Relaxed structures: Hf3W3Al2C4

In Hf3W3Al2C4, every Al atom was replaced by Si, Ti or Zr. Each began in the structure of Hf3W3Al2C4, and the atoms and the lattice relaxed within its symmetry.

Hf3W3Si2C4 (P3m1), held on the lattice of Hf3W3Al2C4, relaxed in PBEsol (VASP):
{"group": "P3m1", "cell": {"a": 3.123, "c": 19.075}, "sites": [["C", "1b", "1/3", "2/3", 0.07], ["C", "1b", "1/3", "2/3", 0.4241], ["C", "1c", "2/3", "1/3", 0.5593], ["C", "1c", "2/3", "1/3", 0.9375], ["Hf", "1b", "1/3", "2/3", 0.6302], ["Hf", "1b", "1/3", "2/3", 0.8679], ["Hf", "1c", "2/3", "1/3", 0.14], ["Si", "1a", 0, 0, 0.2588], ["Si", "1a", 0, 0, 0.7492], ["W", "1a", 0, 0, 0.0032], ["W", "1a", 0, 0, 0.4965], ["W", "1c", "2/3", "1/3", 0.3633]]}
